Crystal record: LuCo4Ga (F-43m)

This crystal was built from ScCo4Ga (F-43m) by replacing Sc by Lu.

r2SCAN: meta-GGA DFT (our DFT code), gave the structure
HSE06: hybrid DFT (our DFT code), relaxed for itself
PBEsol: plane-wave DFT (our DFT code), relaxed for itself
MACE-MPA-0: machine-learned potential, relaxed for itself

Computing times, on virtual CPUs of a shared AMD EPYC server
Method | k-points | One run
r2SCAN (our DFT code) | 10×10×10 | 84 s on 1 CPU
r2SCAN (VASP) | 10×10×10 | not given
PBEsol (our DFT code) | 10×10×10 | 52 s on 1 CPU
LAK (VASP) | 10×10×10 | not given
mBEEF (VASP) | 10×10×10 | not given
HSE06 (our DFT code) | 8×8×8 | 52 s on 12 CPUs
MACE-MPA-0 | n/a | under 1 s on 1 CPU
PBEsol+DMFT (w2dynamics) | 16×16×16 | not given
One run is the wall time to compute the 6-atom cell from scratch, at fixed geometry with those k-points, plus any analysis of its bands, orbitals and charges, which differs between methods. DMFT's k-points and times are for primitive cells, which can have fewer atoms, and one run covers its bands and all the iterations of its loop.

r2SCAN tends to overstate a metal's moments. HSE06 tends to make a metal's bands too wide and its moments too large, so a GGA is often nearer to measurement. The density of states is a broadened average over interpolated bands, and can be 20% or more from the value at the Fermi level itself. Bulk LuCo4Ga was computed with parallel spins. At its relaxed geometry under PBEsol, one antiparallel start ends about 25 meV per magnetic atom higher, and no other order was tried. That test may not hold for r2SCAN, which finds much larger moments.

The crystal is cubic (F-43m). Its primitive cell in extended XYZ format, in Å:
6
Lattice="0 3.4356 3.4356 3.4356 0 3.4356 3.4356 3.4356 0" pbc="T T T"
Lu 0 0 0
Co 4.295 2.576 4.295
Co 4.295 4.295 2.576
Co 2.576 2.576 2.576
Co 2.576 4.295 4.295
Ga 5.153 5.153 5.153

At 0 K, r2SCAN finds no imaginary vibration at the zone centre.

Property | r2SCAN | HSE06 | PBEsol | MACE-MPA-0
Formation energy (eV/atom) | −0.186 | −0.303 | −0.222 | −0.217
Spin moment per atom (μB) | 1.07 | 1.20 | 0.68 | n/a
Volume per atom (Å³) | 13.52 | 14.68 | 12.83 | 13.62
Bulk modulus (GPa) | n/a | 94 | 152 | 140
Density of states at E_F (states/eV per atom) | 1.08 | 0.33 | 1.36 | n/a
Shear modulus (GPa) | n/a | n/a | 41 | 36

It has no band gap in r2SCAN, and the states at the Fermi level are mainly Co d. It has none in HSE06 either. Dynamical mean-field theory (PBEsol+DMFT in w2dynamics; U = 7.3 eV and J = 0.88 eV on Co d; no 4f states) describes the paramagnet at 600 K. Such results depend on U and J. The paramagnet is a Fermi liquid. It has a mass enhancement of 2.0 and no large unscreened d moment.